HoCrC2 (Cmcm)

The starting structure is that of ScCrC2 (Pmmn), with Sc replaced by Ho.

Method
VASP relaxed the atoms and the lattice in PBE, with PBE PAW potentials (C, Cr_pv, Ho_3), a 520 eV cutoff, Gaussian smearing of 0.1 eV and 8×3×5 k-points along the computed cell's own vectors. The spins are collinear and spin–orbit coupling is left out, so no moment has an orbital part. An atom's moment is the part within a sphere round it, so the atoms' moments needn't add up to the cell's.

Computing times, on virtual CPUs of a shared Intel Xeon server
Method | k-points | Work | Runs | Total CPU time
PBE (VASP) | 8×3×5 | 1 cell of 16 atoms, relaxed | 5 | 75 min
A total includes any relaxation, mostly from another method's geometry, and further runs for band edges, spin states, other properties or references, whose cells and meshes can differ.

The relaxed crystal lies within 0.1 Å of the higher symmetry P63/mmc. In a test of crystals so near a higher symmetry, about one in twenty had stopped over 1 meV per atom short of its minimum. The 4f electrons of Ho are frozen in the core, as in Ho³⁺, so no computed moment includes theirs. By Hund's rules the free ion has 10 μB, from spin and orbit together, and a crystal's field can lower that. The PBE formation energy is against the pure elements, each relaxed by the same method, and has no fitted corrections. In a test on known compounds, such values lay typically 0.05 eV per atom from measured enthalpies, and over 0.18 in one case of ten. It doesn't show whether the crystal is stable against other compounds.

Structure
The crystal is orthorhombic, Cmcm (No. 63), with a = 3.334 Å, b = 5.808 Å, c = 9.599 Å. These and the sites are of the conventional cell, and the computed one has 16 atoms.

Element | Site | Position | Spin moment in PBE, without the 4f electrons of Ho (μB)
C | 8f | 0, 0.1666, 0.6719 | 0.00
Cr | 4c | 0, 0.1652, 1/4 | 0.00
Ho | 4b | 0, 1/2, 0 | 0.00

Results
Net spin moment of the 16-atom cell, without the 4f electrons of Ho: PBE gives 0.00 μB
Formation energy: PBE gives −0.246 eV/atom
Volume: PBE gives 11.62 Å³ per atom

In PBE the state given has no atom with a moment of 0.1 μB or more, and no gap or one of under 0.1 eV. Its spins started with sizes of 3 μB on Cr. The crystal was first relaxed from a start with parallel spins, and two other patterns of signs were then tried at that geometry. Both ended with much the same moments as the first. An order that wasn't tried may lie lower. The relaxation kept the symmetry of the atoms and their starting spins. Any distortions of under 0.02 Å were then averaged out. The crystal started in the space group Pmmn and ended in Cmcm.